Crystal record: BaHgGe (P63/mmc)

This crystal was built from BaHgSn (P63/mmc) by replacing Sn by Ge.

Structure relaxed by r2SCAN in the program VASP. Also run on that structure: the hybrid HSE06 (VASP). Relaxed separately: PBEsol (VASP).

Computing times, on virtual CPUs of a shared Intel Xeon server
Method | k-points | One run
r2SCAN (VASP) | 9×9×4 | not given
r2SCAN (GPAW) | 9×9×4 | 7.5 min on 8 CPUs
PBEsol (VASP) | 9×9×4 | not given
SCAN (VASP) | 9×9×4 | not given
HSE06 (VASP) | 8×8×4 | not given
One run is the wall time to compute the 6-atom cell from scratch, at fixed geometry with those k-points, plus any analysis of its bands, orbitals and charges, which differs between methods. HSE06 (VASP) takes its exact exchange from every second k-point along each axis.

A machine-learned potential finds that this structure, once disturbed, distorts and gains at least 9 meV per atom. In a related crystal, the density of states at E_F still moved on a denser k-mesh. HSE06 tends to make a metal's bands too wide and its moments too large, so a GGA is often nearer to measurement. The density of states is a broadened average over interpolated bands, and can be 20% or more from the value at the Fermi level itself.

data_BaHgGe
_symmetry_space_group_name_H-M 'P63/mmc'
_symmetry_Int_Tables_number 194
_cell_length_a 4.707
_cell_length_b 4.707
_cell_length_c 9.514
_cell_angle_alpha 90
_cell_angle_beta 90
_cell_angle_gamma 120
loop_
_atom_site_label
_atom_site_fract_x
_atom_site_fract_y
_atom_site_fract_z
Ge1 0.6667 0.3333 0.25
Ba1 0 0 0
Hg1 0.3333 0.6667 0.25

Formation energy (eV/atom): r2SCAN gives −0.619, PBEsol gives −0.577
Volume per atom (Å³): r2SCAN gives 30.43, PBEsol gives 29.34
Density of states at E_F (states/eV per atom): r2SCAN gives 0.11, HSE06 gives 0.04, PBEsol gives 0.20

It has no band gap in r2SCAN, and the states at the Fermi level are mainly Hg p and Ge p. It has none in HSE06 either.

At 0 K, local-orbital PBEsol in the program SIESTA finds it unstable, with imaginary vibration at the zone centre (down to 33i cm⁻¹).